Relaxed structures: In5GaP2As4

In In5GaP2As4, one Ga atom in 4 was replaced by Si, Zn or Cd. All runs used one cell of 48 atoms, in which the atoms and the lattice relaxed.

In5GaP2As4 (P3m1), relaxed in GAM (VASP):
{"group": "P3m1", "cell": {"a": 4.311, "c": 21.174}, "sites": [["As", "1a", 0, 0, 0.3393], ["As", "1b", "1/3", "2/3", 0.9926], ["As", "1c", "2/3", "1/3", 0.1659], ["As", "1c", "2/3", "1/3", 0.6733], ["Ga", "1c", "2/3", "1/3", 0.7924], ["In", "1a", 0, 0, 0.4674], ["In", "1a", 0, 0, 0.9465], ["In", "1b", "1/3", "2/3", 0.1199], ["In", "1b", "1/3", "2/3", 0.6281], ["In", "1c", "2/3", "1/3", 0.2938], ["P", "1a", 0, 0, 0.8247], ["P", "1b", "1/3", "2/3", 0.506]]}

In5GaP2As4 (P3m1), relaxed in r2SCAN+D4 (our DFT code):
{"group": "P3m1", "cell": {"a": 4.206, "c": 20.643}, "sites": [["As", "1a", 0, 0, 0.6616], ["As", "1b", "1/3", "2/3", 0.326], ["As", "1b", "1/3", "2/3", 0.8341], ["As", "1c", "2/3", "1/3", 0.0065], ["Ga", "1b", "1/3", "2/3", 0.2077], ["In", "1a", 0, 0, 0.052], ["In", "1a", 0, 0, 0.5344], ["In", "1b", "1/3", "2/3", 0.707], ["In", "1c", "2/3", "1/3", 0.371], ["In", "1c", "2/3", "1/3", 0.8795], ["P", "1a", 0, 0, 0.1759], ["P", "1c", "2/3", "1/3", 0.4943]]}

In5GaP2As4 (P3m1), relaxed in HSE12 (our DFT code):
{"group": "P3m1", "cell": {"a": 4.208, "c": 20.697}, "sites": [["As", "1a", 0, 0, 0.9938], ["As", "1b", "1/3", "2/3", 0.3382], ["As", "1c", "2/3", "1/3", 0.166], ["As", "1c", "2/3", "1/3", 0.6736], ["Ga", "1c", "2/3", "1/3", 0.7921], ["In", "1a", 0, 0, 0.1207], ["In", "1a", 0, 0, 0.6286], ["In", "1b", "1/3", "2/3", 0.4654], ["In", "1b", "1/3", "2/3", 0.9484], ["In", "1c", "2/3", "1/3", 0.293], ["P", "1a", 0, 0, 0.5055], ["P", "1b", "1/3", "2/3", 0.8248]]}

In5GaP2As4 (P3m1), relaxed in HSE06 (our DFT code):
{"group": "P3m1", "cell": {"a": 4.218, "c": 20.744}, "sites": [["As", "1a", 0, 0, 0.3383], ["As", "1b", "1/3", "2/3", 0.166], ["As", "1b", "1/3", "2/3", 0.6736], ["As", "1c", "2/3", "1/3", 0.9937], ["Ga", "1b", "1/3", "2/3", 0.7921], ["In", "1a", 0, 0, 0.4655], ["In", "1a", 0, 0, 0.9484], ["In", "1b", "1/3", "2/3", 0.293], ["In", "1c", "2/3", "1/3", 0.1207], ["In", "1c", "2/3", "1/3", 0.6286], ["P", "1a", 0, 0, 0.8248], ["P", "1c", "2/3", "1/3", 0.5055]]}

Si substituting for Ga in In5GaP2As4 (P3m1), 1 in 4, spin-polarized, relaxed in r2SCAN (our DFT code):
{"group": "P3m1", "cell": {"a": 8.463, "c": 20.649}, "sites": [["As", "1a", 0, 0, 0.1657], ["As", "1a", 0, 0, 0.6785], ["As", "1b", "1/3", "2/3", 0.3388], ["As", "1c", "2/3", "1/3", 0.9897], ["As", "3d", 0.1669, 0.3337, 0.9935], ["As", "3d", 0.3332, 0.1666, 0.3382], ["As", "3d", 0.5005, 0.001, 0.6738], ["As", "3d", 0.5007, 0.0014, 0.1654], ["Ga", "3d", 0.0035, 0.5017, 0.792], ["In", "1a", 0, 0, 0.2931], ["In", "1b", "1/3", "2/3", 0.4671], ["In", "1b", "1/3", "2/3", 0.9483], ["In", "1c", "2/3", "1/3", 0.1183], ["In", "1c", "2/3", "1/3", 0.6284], ["In", "3d", 0.1668, 0.3336, 0.1211], ["In", "3d", 0.1669, 0.3339, 0.6304], ["In", "3d", 0.3295, 0.1647, 0.9474], ["In", "3d", 0.3331, 0.1665, 0.4657], ["In", "3d", 0.5, 0, 0.2932], ["P", "1b", "1/3", "2/3", 0.8241], ["P", "1c", "2/3", "1/3", 0.5051], ["P", "3d", 0.1659, 0.3317, 0.5067], ["P", "3d", 0.3227, 0.1613, 0.8224], ["Si", "1a", 0, 0, 0.7942]]}

Si substituting for Ga in In5GaP2As4 (P3m1), 1 in 4, spin-polarized, relaxed in PBEsol (our DFT code):
{"group": "P3m1", "cell": {"a": 8.427, "c": 20.587}, "sites": [["As", "1a", 0, 0, 0.1662], ["As", "1a", 0, 0, 0.6772], ["As", "1b", "1/3", "2/3", 0.3386], ["As", "1c", "2/3", "1/3", 0.9884], ["As", "3d", 0.1668, 0.3336, 0.994], ["As", "3d", 0.3334, 0.1667, 0.3385], ["As", "3d", 0.5004, 0.0008, 0.6741], ["As", "3d", 0.5012, 0.0024, 0.1653], ["Ga", "3d", 0.0081, 0.504, 0.7926], ["In", "1a", 0, 0, 0.2935], ["In", "1b", "1/3", "2/3", 0.4667], ["In", "1b", "1/3", "2/3", 0.949], ["In", "1c", "2/3", "1/3", 0.1171], ["In", "1c", "2/3", "1/3", 0.6286], ["In", "3d", 0.1668, 0.3335, 0.1215], ["In", "3d", 0.1675, 0.3349, 0.6299], ["In", "3d", 0.3278, 0.1639, 0.947], ["In", "3d", 0.3334, 0.1667, 0.466], ["In", "3d", 0.5003, 0.0005, 0.2931], ["P", "1b", "1/3", "2/3", 0.8251], ["P", "1c", "2/3", "1/3", 0.5055], ["P", "3d", 0.1661, 0.3321, 0.5064], ["P", "3d", 0.3187, 0.1593, 0.8222], ["Si", "1a", 0, 0, 0.7928]]}

Si substituting for Ga in In5GaP2As4 (P3m1), 1 in 4, spin-polarized, relaxed in GAM (VASP):
{"group": "P3m1", "cell": {"a": 8.645, "c": 21.08}, "sites": [["As", "1a", 0, 0, 0.166], ["As", "1a", 0, 0, 0.6793], ["As", "1b", "1/3", "2/3", 0.3394], ["As", "1c", "2/3", "1/3", 0.9864], ["As", "3d", 0.1667, 0.3334, 0.9931], ["As", "3d", 0.3332, 0.1666, 0.3394], ["As", "3d", 0.5002, 0.0004, 0.6729], ["As", "3d", 0.501, 0.0021, 0.1652], ["Ga", "3d", 0.0117, 0.5058, 0.7916], ["In", "1a", 0, 0, 0.2941], ["In", "1b", "1/3", "2/3", 0.4684], ["In", "1b", "1/3", "2/3", 0.9485], ["In", "1c", "2/3", "1/3", 0.1167], ["In", "1c", "2/3", "1/3", 0.6279], ["In", "3d", 0.1666, 0.3333, 0.6295], ["In", "3d", 0.1668, 0.3337, 0.1212], ["In", "3d", 0.3265, 0.1633, 0.9456], ["In", "3d", 0.3331, 0.1666, 0.4675], ["In", "3d", 0.5003, 0.0007, 0.2939], ["P", "1b", "1/3", "2/3", 0.8255], ["P", "1c", "2/3", "1/3", 0.506], ["P", "3d", 0.1658, 0.3316, 0.5072], ["P", "3d", 0.3072, 0.1536, 0.8223], ["Si", "1a", 0, 0, 0.7939]]}

Si substituting for Ga in In5GaP2As4 (P3m1), 1 in 4, spin-polarized, relaxed in r2SCAN+D4 (our DFT code):
{"group": "P3m1", "cell": {"a": 8.433, "c": 20.58}, "sites": [["As", "1a", 0, 0, 0.1657], ["As", "1a", 0, 0, 0.6786], ["As", "1b", "1/3", "2/3", 0.3389], ["As", "1c", "2/3", "1/3", 0.9896], ["As", "3d", 0.1669, 0.3338, 0.9934], ["As", "3d", 0.3332, 0.1666, 0.3383], ["As", "3d", 0.5005, 0.0011, 0.6739], ["As", "3d", 0.5007, 0.0015, 0.1654], ["Ga", "3d", 0.0031, 0.5015, 0.7922], ["In", "1a", 0, 0, 0.2931], ["In", "1b", "1/3", "2/3", 0.4672], ["In", "1b", "1/3", "2/3", 0.9481], ["In", "1c", "2/3", "1/3", 0.1181], ["In", "1c", "2/3", "1/3", 0.6284], ["In", "3d", 0.1668, 0.3336, 0.121], ["In", "3d", 0.1669, 0.3338, 0.6304], ["In", "3d", 0.3295, 0.1647, 0.9472], ["In", "3d", 0.333, 0.1665, 0.4658], ["In", "3d", 0.5, 0, 0.2931], ["P", "1b", "1/3", "2/3", 0.8239], ["P", "1c", "2/3", "1/3", 0.5052], ["P", "3d", 0.1659, 0.3317, 0.5067], ["P", "3d", 0.323, 0.1615, 0.8223], ["Si", "1a", 0, 0, 0.7943]]}

Zn substituting for Ga in In5GaP2As4 (P3m1), 1 in 4, relaxed in r2SCAN (our DFT code):
{"group": "P3m1", "cell": {"a": 8.423, "c": 20.751}, "sites": [["As", "1a", 0, 0, 0.1658], ["As", "1a", 0, 0, 0.6763], ["As", "1b", "1/3", "2/3", 0.3384], ["As", "1c", "2/3", "1/3", 0.9951], ["As", "3d", 0.001, 0.5005, 0.166], ["As", "3d", 0.0011, 0.5006, 0.6747], ["As", "3d", 0.1663, 0.3325, 0.9928], ["As", "3d", 0.3334, 0.1667, 0.3384], ["Ga", "3d", 0.5036, 0.0071, 0.7941], ["In", "1a", 0, 0, 0.2928], ["In", "1b", "1/3", "2/3", 0.4657], ["In", "1b", "1/3", "2/3", 0.9464], ["In", "1c", "2/3", "1/3", 0.1209], ["In", "1c", "2/3", "1/3", 0.6296], ["In", "3d", 0.0002, 0.5001, 0.2929], ["In", "3d", 0.1646, 0.3293, 0.6291], ["In", "3d", 0.1665, 0.3331, 0.1191], ["In", "3d", 0.3333, 0.1666, 0.4659], ["In", "3d", 0.336, 0.168, 0.9459], ["P", "1b", "1/3", "2/3", 0.8235], ["P", "1c", "2/3", "1/3", 0.5059], ["P", "3d", 0.1669, 0.3338, 0.5055], ["P", "3d", 0.334, 0.167, 0.8237], ["Zn", "1a", 0, 0, 0.7953]]}

Zn substituting for Ga in In5GaP2As4 (P3m1), 1 in 4, relaxed in PBEsol (our DFT code):
{"group": "P3m1", "cell": {"a": 8.386, "c": 20.666}, "sites": [["As", "1a", 0, 0, 0.1658], ["As", "1a", 0, 0, 0.6772], ["As", "1b", "1/3", "2/3", 0.3386], ["As", "1c", "2/3", "1/3", 0.9949], ["As", "3d", 0.0011, 0.5005, 0.166], ["As", "3d", 0.0014, 0.5007, 0.6747], ["As", "3d", 0.1662, 0.3324, 0.9926], ["As", "3d", 0.3334, 0.1667, 0.3386], ["Ga", "3d", 0.5034, 0.0068, 0.7944], ["In", "1a", 0, 0, 0.2928], ["In", "1b", "1/3", "2/3", 0.466], ["In", "1b", "1/3", "2/3", 0.9461], ["In", "1c", "2/3", "1/3", 0.1208], ["In", "1c", "2/3", "1/3", 0.6297], ["In", "3d", 0.0003, 0.5001, 0.2929], ["In", "3d", 0.1644, 0.3287, 0.629], ["In", "3d", 0.1665, 0.333, 0.1189], ["In", "3d", 0.3334, 0.1667, 0.4661], ["In", "3d", 0.3361, 0.168, 0.9456], ["P", "1b", "1/3", "2/3", 0.8232], ["P", "1c", "2/3", "1/3", 0.5061], ["P", "3d", 0.1669, 0.3337, 0.5056], ["P", "3d", 0.3327, 0.1664, 0.8233], ["Zn", "1a", 0, 0, 0.7961]]}

Zn substituting for Ga in In5GaP2As4 (P3m1), 1 in 4, relaxed in GAM (VASP):
{"group": "P3m1", "cell": {"a": 8.603, "c": 21.198}, "sites": [["As", "1a", 0, 0, 0.1659], ["As", "1a", 0, 0, 0.6754], ["As", "1b", "1/3", "2/3", 0.3396], ["As", "1c", "2/3", "1/3", 0.9946], ["As", "3d", 0.0008, 0.5004, 0.6738], ["As", "3d", 0.0008, 0.5004, 0.1663], ["As", "3d", 0.1664, 0.3328, 0.9922], ["As", "3d", 0.3334, 0.1667, 0.3393], ["Ga", "3d", 0.5046, 0.0092, 0.794], ["In", "1a", 0, 0, 0.2937], ["In", "1b", "1/3", "2/3", 0.4674], ["In", "1b", "1/3", "2/3", 0.9447], ["In", "1c", "2/3", "1/3", 0.1207], ["In", "1c", "2/3", "1/3", 0.6279], ["In", "3d", 0.0004, 0.5002, 0.2939], ["In", "3d", 0.1645, 0.329, 0.6277], ["In", "3d", 0.1666, 0.3332, 0.1191], ["In", "3d", 0.3331, 0.1666, 0.4674], ["In", "3d", 0.3363, 0.1682, 0.9448], ["P", "1b", "1/3", "2/3", 0.8237], ["P", "1c", "2/3", "1/3", 0.5059], ["P", "3d", 0.1669, 0.3338, 0.5057], ["P", "3d", 0.3371, 0.1685, 0.8244], ["Zn", "1a", 0, 0, 0.7952]]}

Zn substituting for Ga in In5GaP2As4 (P3m1), 1 in 4, relaxed in r2SCAN+D4 (our DFT code):
{"group": "P3m1", "cell": {"a": 8.393, "c": 20.683}, "sites": [["As", "1a", 0, 0, 0.1658], ["As", "1a", 0, 0, 0.6765], ["As", "1b", "1/3", "2/3", 0.3385], ["As", "1c", "2/3", "1/3", 0.995], ["As", "3d", 0.001, 0.5005, 0.166], ["As", "3d", 0.0012, 0.5006, 0.6747], ["As", "3d", 0.1662, 0.3325, 0.9928], ["As", "3d", 0.3334, 0.1667, 0.3385], ["Ga", "3d", 0.5034, 0.0069, 0.7941], ["In", "1a", 0, 0, 0.2928], ["In", "1b", "1/3", "2/3", 0.4658], ["In", "1b", "1/3", "2/3", 0.9463], ["In", "1c", "2/3", "1/3", 0.1208], ["In", "1c", "2/3", "1/3", 0.6297], ["In", "3d", 0.0003, 0.5001, 0.2929], ["In", "3d", 0.1646, 0.3291, 0.6291], ["In", "3d", 0.1665, 0.3331, 0.119], ["In", "3d", 0.3333, 0.1666, 0.466], ["In", "3d", 0.336, 0.168, 0.9458], ["P", "1b", "1/3", "2/3", 0.8233], ["P", "1c", "2/3", "1/3", 0.506], ["P", "3d", 0.1669, 0.3338, 0.5056], ["P", "3d", 0.3338, 0.1669, 0.8235], ["Zn", "1a", 0, 0, 0.7955]]}

Zn substituting for Ga in In5GaP2As4 (P3m1), 1 in 4, relaxed in HSE06 (our DFT code):
{"group": "P3m1", "cell": {"a": 8.421, "c": 20.795}, "sites": [["As", "1a", 0, 0, 0.166], ["As", "1a", 0, 0, 0.6757], ["As", "1b", "1/3", "2/3", 0.3384], ["As", "1c", "2/3", "1/3", 0.9956], ["As", "3d", 0.001, 0.5005, 0.1662], ["As", "3d", 0.0011, 0.5006, 0.6745], ["As", "3d", 0.1663, 0.3326, 0.9932], ["As", "3d", 0.3334, 0.1667, 0.3385], ["Ga", "3d", 0.5035, 0.007, 0.7938], ["In", "1a", 0, 0, 0.2928], ["In", "1b", "1/3", "2/3", 0.4655], ["In", "1b", "1/3", "2/3", 0.9462], ["In", "1c", "2/3", "1/3", 0.1212], ["In", "1c", "2/3", "1/3", 0.6293], ["In", "3d", 0.0002, 0.5001, 0.2929], ["In", "3d", 0.1647, 0.3294, 0.6286], ["In", "3d", 0.1666, 0.3331, 0.1193], ["In", "3d", 0.3333, 0.1666, 0.4658], ["In", "3d", 0.3363, 0.1681, 0.9458], ["P", "1b", "1/3", "2/3", 0.8238], ["P", "1c", "2/3", "1/3", 0.5059], ["P", "3d", 0.167, 0.334, 0.5054], ["P", "3d", 0.3354, 0.1677, 0.8242], ["Zn", "1a", 0, 0, 0.7948]]}

Cd substituting for Ga in In5GaP2As4 (P3m1), 1 in 4, relaxed in r2SCAN (our DFT code):
{"group": "P3m1", "cell": {"a": 8.453, "c": 20.783}, "sites": [["As", "1a", 0, 0, 0.1657], ["As", "1a", 0, 0, 0.6699], ["As", "1b", "1/3", "2/3", 0.3372], ["As", "1c", "2/3", "1/3", 0.9979], ["As", "3d", 0.001, 0.5005, 0.6746], ["As", "3d", 0.002, 0.501, 0.1662], ["As", "3d", 0.1663, 0.3327, 0.9929], ["As", "3d", 0.3334, 0.1667, 0.3381], ["Cd", "1a", 0, 0, 0.7968], ["Ga", "3d", 0.5042, 0.0083, 0.7942], ["In", "1a", 0, 0, 0.2928], ["In", "1b", "1/3", "2/3", 0.464], ["In", "1b", "1/3", "2/3", 0.9465], ["In", "1c", "2/3", "1/3", 0.1232], ["In", "1c", "2/3", "1/3", 0.6295], ["In", "3d", 0, 0.5, 0.2929], ["In", "3d", 0.1662, 0.3324, 0.6276], ["In", "3d", 0.1665, 0.3329, 0.1192], ["In", "3d", 0.3334, 0.1667, 0.4657], ["In", "3d", 0.3388, 0.1694, 0.9477], ["P", "1b", "1/3", "2/3", 0.8236], ["P", "1c", "2/3", "1/3", 0.5058], ["P", "3d", 0.1676, 0.3353, 0.5042], ["P", "3d", 0.3474, 0.1737, 0.8258]]}

Cd substituting for Ga in In5GaP2As4 (P3m1), 1 in 4, relaxed in PBEsol (our DFT code):
{"group": "P3m1", "cell": {"a": 8.415, "c": 20.695}, "sites": [["As", "1a", 0, 0, 0.1658], ["As", "1a", 0, 0, 0.6709], ["As", "1b", "1/3", "2/3", 0.3375], ["As", "1c", "2/3", "1/3", 0.9978], ["As", "3d", 0.0013, 0.5006, 0.6746], ["As", "3d", 0.0022, 0.5011, 0.1662], ["As", "3d", 0.1663, 0.3325, 0.9926], ["As", "3d", 0.3335, 0.1667, 0.3383], ["Cd", "1a", 0, 0, 0.7974], ["Ga", "3d", 0.5039, 0.0077, 0.7945], ["In", "1a", 0, 0, 0.2929], ["In", "1b", "1/3", "2/3", 0.4643], ["In", "1b", "1/3", "2/3", 0.9463], ["In", "1c", "2/3", "1/3", 0.1232], ["In", "1c", "2/3", "1/3", 0.6295], ["In", "3d", 0, 0.5, 0.2929], ["In", "3d", 0.166, 0.332, 0.6275], ["In", "3d", 0.1664, 0.3328, 0.119], ["In", "3d", 0.3335, 0.1667, 0.4659], ["In", "3d", 0.3389, 0.1695, 0.9474], ["P", "1b", "1/3", "2/3", 0.8233], ["P", "1c", "2/3", "1/3", 0.5059], ["P", "3d", 0.1676, 0.3352, 0.5042], ["P", "3d", 0.3458, 0.1729, 0.8254]]}

Cd substituting for Ga in In5GaP2As4 (P3m1), 1 in 4, relaxed in GAM (VASP):
{"group": "P3m1", "cell": {"a": 8.636, "c": 21.229}, "sites": [["As", "1a", 0, 0, 0.1659], ["As", "1a", 0, 0, 0.6687], ["As", "1b", "1/3", "2/3", 0.3385], ["As", "1c", "2/3", "1/3", 0.9971], ["As", "3d", 0.0006, 0.5003, 0.6737], ["As", "3d", 0.0016, 0.5008, 0.1663], ["As", "3d", 0.1666, 0.3331, 0.9922], ["As", "3d", 0.3335, 0.1667, 0.339], ["Cd", "1a", 0, 0, 0.7961], ["Ga", "3d", 0.5058, 0.0115, 0.7943], ["In", "1a", 0, 0, 0.2938], ["In", "1b", "1/3", "2/3", 0.4659], ["In", "1b", "1/3", "2/3", 0.9448], ["In", "1c", "2/3", "1/3", 0.1228], ["In", "1c", "2/3", "1/3", 0.6279], ["In", "3d", 0.0003, 0.5001, 0.2938], ["In", "3d", 0.166, 0.332, 0.6264], ["In", "3d", 0.1665, 0.333, 0.1193], ["In", "3d", 0.3333, 0.1667, 0.4671], ["In", "3d", 0.3388, 0.1694, 0.9466], ["P", "1b", "1/3", "2/3", 0.824], ["P", "1c", "2/3", "1/3", 0.5057], ["P", "3d", 0.1676, 0.3352, 0.5044], ["P", "3d", 0.349, 0.1745, 0.8264]]}

Cd substituting for Ga in In5GaP2As4 (P3m1), 1 in 4, relaxed in r2SCAN+D4 (our DFT code):
{"group": "P3m1", "cell": {"a": 8.422, "c": 20.714}, "sites": [["As", "1a", 0, 0, 0.1657], ["As", "1a", 0, 0, 0.6701], ["As", "1b", "1/3", "2/3", 0.3373], ["As", "1c", "2/3", "1/3", 0.998], ["As", "3d", 0.0011, 0.5006, 0.6747], ["As", "3d", 0.0021, 0.5011, 0.1662], ["As", "3d", 0.1663, 0.3326, 0.9928], ["As", "3d", 0.3334, 0.1667, 0.3382], ["Cd", "1a", 0, 0, 0.7971], ["Ga", "3d", 0.504, 0.0079, 0.7942], ["In", "1a", 0, 0, 0.2928], ["In", "1b", "1/3", "2/3", 0.4641], ["In", "1b", "1/3", "2/3", 0.9464], ["In", "1c", "2/3", "1/3", 0.1232], ["In", "1c", "2/3", "1/3", 0.6296], ["In", "3d", 0, 0.5, 0.2929], ["In", "3d", 0.1662, 0.3323, 0.6277], ["In", "3d", 0.1664, 0.3329, 0.1191], ["In", "3d", 0.3334, 0.1667, 0.4657], ["In", "3d", 0.3389, 0.1695, 0.9475], ["P", "1b", "1/3", "2/3", 0.8235], ["P", "1c", "2/3", "1/3", 0.5058], ["P", "3d", 0.1676, 0.3353, 0.5042], ["P", "3d", 0.3474, 0.1737, 0.8256]]}

Cd substituting for Ga in In5GaP2As4 (P3m1), 1 in 4, relaxed in HSE06 (our DFT code):
{"group": "P3m1", "cell": {"a": 8.448, "c": 20.826}, "sites": [["As", "1a", 0, 0, 0.1659], ["As", "1a", 0, 0, 0.6697], ["As", "1b", "1/3", "2/3", 0.3374], ["As", "1c", "2/3", "1/3", 0.9982], ["As", "3d", 0.0011, 0.5005, 0.6743], ["As", "3d", 0.0019, 0.501, 0.1664], ["As", "3d", 0.1664, 0.3328, 0.9933], ["As", "3d", 0.3335, 0.1667, 0.3382], ["Cd", "1a", 0, 0, 0.7961], ["Ga", "3d", 0.5038, 0.0077, 0.7938], ["In", "1a", 0, 0, 0.2928], ["In", "1b", "1/3", "2/3", 0.4639], ["In", "1b", "1/3", "2/3", 0.9464], ["In", "1c", "2/3", "1/3", 0.1233], ["In", "1c", "2/3", "1/3", 0.6292], ["In", "3d", 0.0001, 0.5, 0.2929], ["In", "3d", 0.1662, 0.3323, 0.6272], ["In", "3d", 0.1665, 0.333, 0.1195], ["In", "3d", 0.3334, 0.1667, 0.4656], ["In", "3d", 0.3388, 0.1694, 0.9476], ["P", "1b", "1/3", "2/3", 0.824], ["P", "1c", "2/3", "1/3", 0.5057], ["P", "3d", 0.1677, 0.3353, 0.5041], ["P", "3d", 0.3476, 0.1738, 0.8263]]}
